Relaxed structures: PbSn2S2Se

Films of PbSn2S2Se were cut with (001) or (100) faces. Each has the bulk's composition, and bare surfaces. Indices refer to the conventional cell of the ordered crystal (P21). On the tetragonal axes of the simpler crystal in which S and Se aren't told apart, (001) is of the type {001} and (100) is of the type {112}. The in-plane lattice was held at the bulk's, and all atoms relaxed.

PbSn2S2Se (Cmc21), relaxed in PBEsol:
{"group": "Cmc2_1", "cell": {"a": 17.572, "b": 5.972, "c": 5.944}, "sites": [["Pb", "4a", 0, 0.2509, 0.5004], ["S", "8b", 0.1692, 0.2183, 0.4753], ["Se", "4a", 0, 0.2505, 0.9933], ["Sn", "8b", 0.1695, 0.2321, 0.0149]]}

The (001) surface of PbSn2S2Se (Cmc21), 8.8 Å film, relaxed in PBEsol:
12
Lattice="5.9721 0 0 0 5.9434 0 0 0 18.974" pbc="T T F"
Sn 1.652 0.162 6.609
S 1.774 2.76 6.64
Sn 4.319 3.133 6.609
S 4.197 5.731 6.64
Se 4.548 2.928 9.487
Pb 1.533 2.963 9.487
Se 1.424 5.9 9.487
Pb 4.439 5.935 9.487
S 1.775 2.76 12.334
S 4.198 5.731 12.334
Sn 1.653 0.161 12.365
Sn 4.32 3.133 12.365

The (100) surface of PbSn2S2Se (Cmc21), 11.3 Å film, relaxed in PBEsol:
24
Lattice="5.9434 0 0 0 9.2788 0 0 0 23.1859" pbc="T T F"
Sn 0.19 4.875 6.652
S 2.829 4.879 6.724
Se 5.926 7.572 7.213
Pb 2.978 7.588 7.314
Sn 0.102 1.335 8.38
S 2.751 1.304 8.449
Sn 3.017 3.972 9.135
S 5.861 4.019 9.141
Se 2.937 6.93 10.137
Pb 5.932 6.924 10.102
S 5.776 0.467 10.825
Sn 2.999 0.442 10.94
Sn 0.027 3.072 12.246
S 2.805 3.047 12.36
Se 5.909 5.862 13.049
Pb 2.96 5.868 13.084
S 2.889 8.773 14.045
Sn 0.045 8.821 14.051
S 5.723 2.21 14.737
Sn 3.073 2.179 14.806
Pb 0.006 5.204 15.872
Se 2.955 5.221 15.973
Sn 3.162 7.917 16.534
S 5.801 7.914 16.462
